Relaxed structures: In2NAs

Films of In2NAs with (100) faces were cut to different thicknesses. Each has the bulk's composition, and bare surfaces. Indices refer to the conventional cell of the ordered crystal (Pmn21). The in-plane lattice was held at the bulk's, and all atoms relaxed.

The (100) surface of In2NAs (Pmn21), 3.9 Å film, relaxed in r2SCAN (VASP):
8
Lattice="6.9372 0 0 0 6.3022 0 0 0 14.9387" pbc="T T F"
As 6.299 4.029 5.877
N 4.213 0.91 7.086
In 4.279 2.969 7.076
In 6.006 6.21 7.235
In 0.931 3.059 7.704
N 2.725 4.061 7.853
In 2.658 6.12 7.863
As 0.638 0.878 9.062

The (100) surface of In2NAs (Pmn21), 3.9 Å film, relaxed in PBE (GPAW):
8
Lattice="7.0413 0 0 0 6.3641 0 0 0 14.9387" pbc="T T F"
As 6.36 4.077 5.875
N 4.289 0.914 7.104
In 4.334 2.988 7.099
In 6.098 6.276 7.262
In 0.943 3.094 7.677
N 2.753 4.096 7.835
In 2.707 6.17 7.84
As 0.682 0.895 9.064

The (100) surface of In2NAs (Pmn21), 5.8 Å film, relaxed in r2SCAN (VASP):
12
Lattice="6.9372 0 0 0 6.3022 0 0 0 16.8774" pbc="T T F"
As 6.403 3.863 6.02
In 5.811 6.29 6.593
N 3.936 0.855 6.732
In 4.11 2.92 6.89
As 0.569 0.843 8.439
In 0.708 3.49 8.439
N 2.906 3.96 8.439
In 3 6.203 8.439
In 4.11 2.92 9.987
N 3.936 0.855 10.145
In 5.811 6.29 10.285
As 6.403 3.863 10.857

The (100) surface of In2NAs (Pmn21), 5.8 Å film, relaxed in PBE (GPAW):
12
Lattice="7.0413 0 0 0 6.3641 0 0 0 16.8774" pbc="T T F"
As 6.491 3.902 6.003
In 5.889 6.354 6.588
N 3.996 0.861 6.713
In 4.179 2.942 6.889
As 0.586 0.852 8.439
In 0.722 3.532 8.439
N 2.948 3.999 8.439
In 3.054 6.263 8.439
In 4.179 2.942 9.988
N 3.996 0.861 10.164
In 5.889 6.354 10.29
As 6.491 3.902 10.875

The (100) surface of In2NAs (Pmn21), 7.8 Å film, relaxed in r2SCAN (VASP):
16
Lattice="6.9372 0 0 0 6.3022 0 0 0 18.8161" pbc="T T F"
As 6.506 3.868 5.827
In 6.045 6.214 6.763
N 4.229 0.873 6.992
In 4.39 2.941 7.07
In 0.916 3.412 8.103
N 3.016 3.943 8.392
In 3.168 6.151 8.495
As 0.724 0.832 8.604
As 6.214 3.983 10.212
In 3.769 3 10.321
N 3.921 0.792 10.424
In 6.021 0.261 10.713
In 2.547 6.092 11.746
N 2.708 4.024 11.824
In 0.892 3.063 12.053
As 0.431 0.717 12.99

The (100) surface of In2NAs (Pmn21), 7.8 Å film, relaxed in PBE (GPAW):
16
Lattice="7.0413 0 0 0 6.3641 0 0 0 18.8161" pbc="T T F"
As 6.593 3.911 5.802
In 6.132 6.275 6.771
N 4.296 0.879 6.971
In 4.468 2.963 7.076
In 0.945 3.445 8.079
N 3.062 3.983 8.383
In 3.22 6.213 8.484
As 0.74 0.843 8.615
As 6.302 4.025 10.201
In 3.821 3.031 10.332
N 3.979 0.801 10.433
In 6.097 0.263 10.737
In 2.573 6.145 11.74
N 2.745 4.061 11.845
In 0.91 3.093 12.045
As 0.448 0.729 13.014
